Relaxed structures: In4Se3S2

In In4Se3S2, every In atom was replaced by Al or Ga. Each began in the structure of In4Se3S2, and the atoms and the lattice relaxed within its symmetry.

In4Se3S2 (C2/m), relaxed in BEEF-vdW (VASP):
{"group": "C2/m", "cell": {"a": 13.661, "b": 4.027, "c": 10.014, "beta": 120.94}, "sites": [["In", "4i", 0.1023, 0.5, 0.8958], ["In", "4i", 0.2047, 0, 0.3189], ["S", "4i", 0.114, 0.5, 0.3902], ["Se", "2a", 0, 0, 0], ["Se", "4i", 0.1939, 0, 0.7921]]}

In4Se3S2 (C2/m), relaxed in r2SCAN+D3(BJ) (our DFT code):
{"group": "C2/m", "cell": {"a": 13.268, "b": 3.937, "c": 9.737, "beta": 120.8}, "sites": [["In", "4i", 0.1007, 0.5, 0.893], ["In", "4i", 0.2041, 0, 0.3173], ["S", "4i", 0.1112, 0.5, 0.3912], ["Se", "2a", 0, 0, 0], ["Se", "4i", 0.1942, 0, 0.7916]]}

In4Se3S2 (C2/m), relaxed in LDA (CP2K):
{"group": "C2/m", "cell": {"a": 13.146, "b": 3.909, "c": 9.66, "beta": 121.0}, "sites": [["In", "4i", 0.1029, 0.5, 0.8968], ["In", "4i", 0.2027, 0, 0.3174], ["S", "4i", 0.1098, 0.5, 0.3908], ["Se", "2a", 0, 0, 0], ["Se", "4i", 0.1938, 0, 0.7908]]}

Al4Se3S2 (C2/m), relaxed in BEEF-vdW (VASP):
{"group": "C2/m", "cell": {"a": 12.539, "b": 3.694, "c": 9.178, "beta": 121.34}, "sites": [["Al", "4i", 0.106, 0.5, 0.9013], ["Al", "4i", 0.2033, 0, 0.3244], ["S", "4i", 0.1145, 0.5, 0.3908], ["Se", "2a", 0, 0, 0], ["Se", "4i", 0.1924, 0, 0.7945]]}

Al4Se3S2 (C2/m), relaxed in HSE06 (our DFT code):
{"group": "C2/m", "cell": {"a": 12.405, "b": 3.65, "c": 9.074, "beta": 121.27}, "sites": [["Al", "4i", 0.1029, 0.5, 0.898], ["Al", "4i", 0.2057, 0, 0.3222], ["S", "4i", 0.1152, 0.5, 0.3884], ["Se", "2a", 0, 0, 0], ["Se", "4i", 0.1931, 0, 0.796]]}

Al4Se3S2 (C2/m), relaxed in LDA (CP2K):
{"group": "C2/m", "cell": {"a": 12.254, "b": 3.62, "c": 8.987, "beta": 121.57}, "sites": [["Al", "4i", 0.1029, 0.5, 0.897], ["Al", "4i", 0.2047, 0, 0.3216], ["S", "4i", 0.1127, 0.5, 0.3887], ["Se", "2a", 0, 0, 0], ["Se", "4i", 0.1926, 0, 0.7935]]}

Ga4Se3S2 (C2/m), relaxed in PBEsol (our DFT code):
{"group": "C2/m", "cell": {"a": 12.411, "b": 3.674, "c": 9.102, "beta": 120.75}, "sites": [["Ga", "4i", 0.1093, 0.5, 0.9053], ["Ga", "4i", 0.1984, 0, 0.3224], ["S", "4i", 0.1098, 0.5, 0.395], ["Se", "2a", 0, 0, 0], ["Se", "4i", 0.1921, 0, 0.7911]]}

Ga4Se3S2 (C2/m), relaxed in BEEF-vdW (VASP):
{"group": "C2/m", "cell": {"a": 12.807, "b": 3.753, "c": 9.34, "beta": 119.94}, "sites": [["Ga", "4i", 0.1167, 0.5, 0.9171], ["Ga", "4i", 0.1968, 0, 0.3284], ["S", "4i", 0.1144, 0.5, 0.4018], ["Se", "2a", 0, 0, 0], ["Se", "4i", 0.1902, 0, 0.7922]]}

Ga4Se3S2 (C2/m), relaxed in r2SCAN+D3(BJ) (our DFT code):
{"group": "C2/m", "cell": {"a": 12.41, "b": 3.676, "c": 9.097, "beta": 120.55}, "sites": [["Ga", "4i", 0.1093, 0.5, 0.9049], ["Ga", "4i", 0.1984, 0, 0.323], ["S", "4i", 0.1107, 0.5, 0.3962], ["Se", "2a", 0, 0, 0], ["Se", "4i", 0.1921, 0, 0.792]]}

Ga4Se3S2 (C2/m), relaxed in HSE06 (our DFT code):
{"group": "C2/m", "cell": {"a": 12.549, "b": 3.68, "c": 9.167, "beta": 119.95}, "sites": [["Ga", "4i", 0.1119, 0.5, 0.9114], ["Ga", "4i", 0.2008, 0, 0.3256], ["S", "4i", 0.1143, 0.5, 0.3962], ["Se", "2a", 0, 0, 0], ["Se", "4i", 0.192, 0, 0.7935]]}

Ga4Se3S2 (C2/m), relaxed in LDA (CP2K):
{"group": "C2/m", "cell": {"a": 12.316, "b": 3.652, "c": 9.031, "beta": 120.72}, "sites": [["Ga", "4i", 0.1096, 0.5, 0.9058], ["Ga", "4i", 0.1979, 0, 0.3226], ["S", "4i", 0.1093, 0.5, 0.3957], ["Se", "2a", 0, 0, 0], ["Se", "4i", 0.1919, 0, 0.7905]]}

Al4Se3S2 (C2/m), held on the lattice of In4Se3S2, relaxed in PBEsol (our DFT code):
{"group": "C2/m", "cell": {"a": 13.271, "b": 3.932, "c": 9.751, "beta": 121.04}, "sites": [["Al", "4i", 0.1191, 0.5, 0.9249], ["Al", "4i", 0.2046, 0, 0.3336], ["S", "4i", 0.1291, 0.5, 0.392], ["Se", "2a", 0, 0, 0], ["Se", "4i", 0.1887, 0, 0.8084]]}

Al4Se3S2 (C2/m), held on the lattice of In4Se3S2, relaxed in BEEF-vdW (VASP):
{"group": "C2/m", "cell": {"a": 13.66, "b": 4.027, "c": 10.016, "beta": 120.95}, "sites": [["Al", "4i", 0.1321, 0.5, 0.9392], ["Al", "4i", 0.1882, 0, 0.3423], ["S", "4i", 0.1322, 0.5, 0.4168], ["Se", "2a", 0, 0, 0], ["Se", "4i", 0.179, 0, 0.8126]]}

Al4Se3S2 (C2/m), held on the lattice of In4Se3S2, relaxed in HSE06 (our DFT code):
{"group": "C2/m", "cell": {"a": 13.422, "b": 3.939, "c": 9.832, "beta": 120.79}, "sites": [["Al", "4i", 0.127, 0.5, 0.9349], ["Al", "4i", 0.198, 0, 0.3379], ["S", "4i", 0.1318, 0.5, 0.4027], ["Se", "2a", 0, 0, 0], ["Se", "4i", 0.1834, 0, 0.8116]]}

Al4Se3S2 (C2/m), held on the lattice of In4Se3S2, relaxed in LDA (CP2K):
{"group": "C2/m", "cell": {"a": 13.146, "b": 3.909, "c": 9.66, "beta": 121.0}, "sites": [["Al", "4i", 0.1181, 0.5, 0.9227], ["Al", "4i", 0.2048, 0, 0.3336], ["S", "4i", 0.1283, 0.5, 0.3919], ["Se", "2a", 0, 0, 0], ["Se", "4i", 0.1893, 0, 0.808]]}
